Computed properties of NbRh2Al (Fm-3m)

NbRh2Al was built from NbRu2Al (Fm-3m) by replacing Ru by Rh.

How was it computed?
We optimised the atoms and lattice with plane-wave r2SCAN in our DFT code, keeping the symmetry. We then ran RPA@r2SCAN (VASP) on the result. For comparison we relaxed it with the hybrid HSE06 (our DFT code) and PBEsol (VASP).

Computing times, on virtual CPUs of a shared AMD EPYC server
Method | k-points | One run
r2SCAN (our DFT code) | 11×11×11 | 25 s on 1 CPU
r2SCAN (VASP) | 11×11×11 | not given
PBEsol (VASP) | 11×11×11 | not given
r2SCAN+rVV10 (VASP) | 11×11×11 | not given
HSE06 (our DFT code) | 9×9×9 | 20 s on 4 CPUs
RPA@r2SCAN (VASP) | n/a | not given
PBEsol+DMFT (w2dynamics) | 16×16×16 | not given
One run is the wall time to compute the 4-atom cell from scratch, at fixed geometry with those k-points, plus any analysis of its bands, orbitals and charges, which differs between methods. The RPA's time for a cell covers about twenty starts of its program, on the primitive cell and several k-meshes, which count as one run. DMFT's k-points and times are for primitive cells, which can have fewer atoms, and one run covers its bands and all the iterations of its loop.

A machine-learned potential finds that this structure, once disturbed, distorts and gains at least 68 meV per atom. The RPA's numerical error is about 5 meV per atom in a crystal with a clear gap and 15 in one without, or at times three times that, so it doesn't resolve smaller differences. The Fermi velocity is from interpolated bands, which at times puts it 10 to 20% too low. HSE06 tends to make a metal's bands too wide and its moments too large, so a GGA is often nearer to measurement. The density of states is a broadened average over interpolated bands, and can be 20% or more from the value at the Fermi level itself.

Where are the atoms?
Cubic, Fm-3m (No. 225), with a = 6.202 Å
Al 4b (0, 0, 1/2)
Nb 4a (0, 0, 0)
Rh 8c (1/4, 1/4, 1/4)

What is known of its stability?
At 0 K, r2SCAN finds it unstable, with imaginary vibration at the zone centre (down to 44i cm⁻¹), though local-orbital LDA in the program SIESTA finds no imaginary vibration at the zone centre.

What does the calculation predict?
Property | r2SCAN | HSE06 | PBEsol | RPA@r2SCAN
Formation energy (eV/atom) | −0.694 | −0.819 | −0.632 | −0.634
Volume per atom (Å³) | 14.91 | 14.76 | 14.68 | n/a
Density of states at E_F (states/eV per atom) | 1.21 | 0.98 | 1.25 | n/a
Highest phonon at Γ (cm⁻¹) | 278 | 278 | n/a | n/a
Mean Fermi velocity (10⁵ m/s) | 2.2 | 2.5 | 2.2 | n/a

It has no band gap in r2SCAN, and the states at the Fermi level are mainly Rh d and Nb d. It has none in HSE06 either. Dynamical mean-field theory (PBEsol+DMFT in w2dynamics; U = 3 eV and J = 0.48 eV on Nb d; U = 4.5 eV and J = 0.67 eV on Rh d) describes the paramagnet at 600 K. Such results depend on U and J. The paramagnet is a Fermi liquid. It has a mass enhancement of 1.2 and no large unscreened d moment.